Trigonal LiHN2O6 from first principles

The starting structure is that of LiNbO3 (R-3c), with half of the Li replaced by H and Nb replaced by N in one ordered arrangement.

How was it computed?
The geometry is from PBE+D3(BJ) (VASP, 520 eV cutoff) under symmetry constraints. Single-point runs followed with r2SCAN (VASP).

Computing times, on virtual CPUs of a shared server
Method | k-points | One run
PBE+D3(BJ) (VASP) | 9×9×9 | 4.8 min on 1 CPU
r2SCAN (VASP) | 9×9×9 | 4 min on 4 CPUs
One run is the wall time to compute the 10-atom cell from scratch, at fixed geometry with those k-points, plus any analysis of its bands, orbitals and charges, which differs between methods.

A machine-learned potential finds that this structure, once disturbed, distorts and gains at least 1301 meV per atom. The density of states is a broadened average over interpolated bands, and can be 20% or more from the value at the Fermi level itself. The orbitals' densities at the program's own Fermi level add up to more than the PBE+D3(BJ) density of states. Two such values in three are over 10% too low, and some by half.

Where are the atoms?
The crystal is trigonal (R32). Its primitive cell in fractional coordinates:
a, b, c = 5.927, 5.927, 5.927 Å; α, β, γ = 44.89°, 44.89°, 44.89°
H 0.5 0.5 0.5
Li 0 0 0
N 0.2942 0.2942 0.2942
N 0.7058 0.7058 0.7058
O 0.7766 0.2234 0.5
O 0.2234 0.5 0.7766
O 0.611 0.389 0
O 0 0.611 0.389
O 0.389 0 0.611
O 0.5 0.7766 0.2234

What does the calculation predict?
Property | PBE+D3(BJ) | r2SCAN
Formation energy (eV/atom) | 0.886 | n/a
Volume per atom (Å³) | 9.43 | n/a
Density of states at E_F (states/eV per atom) | 0.50 | 0.36

It has no band gap in PBE+D3(BJ), and the states at the Fermi level are mainly O p.

What is known of its stability?
In PBE+D3(BJ) it is unstable against its elements.